Relaxed structures: Mg6AuBi2

One point defect at a time was put into Mg6AuBi2: Mg-on-Bi antisite; Au-on-Bi antisite. The perfect cell has 27 atoms. Its lattice was held, and the atoms relaxed.

Mg6AuBi2 (P-62m), relaxed in PBEsol+SOC (our DFT code):
{"group": "P-62m", "cell": {"a": 7.61, "c": 4.147}, "sites": [["Au", "1b", 0, 0, 0.5], ["Bi", "2c", "1/3", "2/3", 0], ["Mg", "3f", 0, 0.7638, 0], ["Mg", "3g", 0, 0.3674, 0.5]]}

A neutral Mg-on-Bi antisite in Mg6AuBi2 (P-62m), 27-atom cell, relaxed in r2SCAN (our DFT code):
{"group": "R3", "cell": {"a": 13.224, "c": 12.49}, "sites": [["Au", "9b", 0.0021, 0.6668, 0.6667], ["Bi", "3a", 0, 0, 0.1765], ["Bi", "3a", 0, 0, 0.8235], ["Bi", "9b", 0.0001, 0.3357, 0.5001], ["Mg", "3a", 0, 0, 0.4999], ["Mg", "9b", 0.0767, 0.8236, 0.8322], ["Mg", "9b", 0.0768, 0.8243, 0.1685], ["Mg", "9b", 0.0783, 0.8242, 0.4993], ["Mg", "9b", 0.2054, 0.4496, 0.0041], ["Mg", "9b", 0.2063, 0.4501, 0.3291], ["Mg", "9b", 0.2101, 0.4563, 0.6668]]}

A neutral Mg-on-Bi antisite in Mg6AuBi2 (P-62m), 27-atom cell, relaxed in PBEsol (VASP):
{"group": "R3", "cell": {"a": 13.211, "c": 12.372}, "sites": [["Au", "9b", 0.0003, 0.6682, 0], ["Bi", "3a", 0, 0, 0.1756], ["Bi", "3a", 0, 0, 0.8233], ["Bi", "9b", 0.0002, 0.3359, 0.5], ["Mg", "3a", 0, 0, 0.5011], ["Mg", "9b", 0.0771, 0.8241, 0.8321], ["Mg", "9b", 0.0775, 0.8253, 0.168], ["Mg", "9b", 0.0783, 0.8252, 0.4999], ["Mg", "9b", 0.205, 0.45, 0.3301], ["Mg", "9b", 0.2051, 0.4508, 0.0036], ["Mg", "9b", 0.2089, 0.0858, 0.9997]]}

A neutral Mg-on-Bi antisite in Mg6AuBi2 (P-62m), 27-atom cell, relaxed in PBEsol+SOC (our DFT code):
{"group": "R3", "cell": {"a": 13.181, "c": 12.442}, "sites": [["Au", "9b", 0.0016, 0.6669, 0.6667], ["Bi", "3a", 0, 0, 0.1759], ["Bi", "3a", 0, 0, 0.8249], ["Bi", "9b", 0.0002, 0.3368, 0.5001], ["Mg", "3a", 0, 0, 0.4989], ["Mg", "9b", 0.0764, 0.8232, 0.8325], ["Mg", "9b", 0.077, 0.8243, 0.1682], ["Mg", "9b", 0.0786, 0.8253, 0.4994], ["Mg", "9b", 0.2059, 0.4505, 0.0044], ["Mg", "9b", 0.2071, 0.452, 0.3288], ["Mg", "9b", 0.2097, 0.0867, 0]]}

A neutral Au-on-Bi antisite in Mg6AuBi2 (P-62m), 27-atom cell, relaxed in r2SCAN (our DFT code):
{"group": "R3", "cell": {"a": 13.224, "c": 12.49}, "sites": [["Au", "3a", 0, 0, 0.4968], ["Au", "9b", 0.0052, 0.6685, 0.3338], ["Bi", "3a", 0, 0, 0.1619], ["Bi", "3a", 0, 0, 0.8384], ["Bi", "9b", 0.0052, 0.3341, 0.8355], ["Mg", "9b", 0.0749, 0.8214, 0.8387], ["Mg", "9b", 0.0769, 0.5864, 0.8325], ["Mg", "9b", 0.0813, 0.8345, 0.4958], ["Mg", "9b", 0.1938, 0.0813, 0.6543], ["Mg", "9b", 0.1959, 0.0823, 0.3427], ["Mg", "9b", 0.204, 0.4468, 0.6677]]}

A neutral Au-on-Bi antisite in Mg6AuBi2 (P-62m), 27-atom cell, relaxed in PBEsol (VASP):
{"group": "R3", "cell": {"a": 13.211, "c": 12.372}, "sites": [["Au", "3a", 0, 0, 0.4978], ["Au", "9b", 0.0068, 0.6702, 0.3338], ["Bi", "3a", 0, 0, 0.158], ["Bi", "3a", 0, 0, 0.8421], ["Bi", "9b", 0, 0.3386, 0.5016], ["Mg", "9b", 0.0749, 0.821, 0.8394], ["Mg", "9b", 0.0763, 0.5852, 0.8309], ["Mg", "9b", 0.0809, 0.8358, 0.4966], ["Mg", "9b", 0.1917, 0.0791, 0.6558], ["Mg", "9b", 0.1925, 0.0806, 0.3419], ["Mg", "9b", 0.2045, 0.4467, 0.6674]]}

A neutral Au-on-Bi antisite in Mg6AuBi2 (P-62m), 27-atom cell, relaxed in PBEsol+SOC (our DFT code):
{"group": "R3", "cell": {"a": 13.181, "c": 12.442}, "sites": [["Au", "3a", 0, 0, 0.4967], ["Au", "9b", 0.0072, 0.6701, 0.3338], ["Bi", "3a", 0, 0, 0.1582], ["Bi", "3a", 0, 0, 0.8423], ["Bi", "9b", 0.0074, 0.334, 0.8364], ["Mg", "9b", 0.0735, 0.8196, 0.8397], ["Mg", "9b", 0.0754, 0.5857, 0.8311], ["Mg", "9b", 0.0823, 0.8366, 0.4956], ["Mg", "9b", 0.1885, 0.0795, 0.6529], ["Mg", "9b", 0.1914, 0.0816, 0.3435], ["Mg", "9b", 0.2046, 0.4459, 0.668]]}
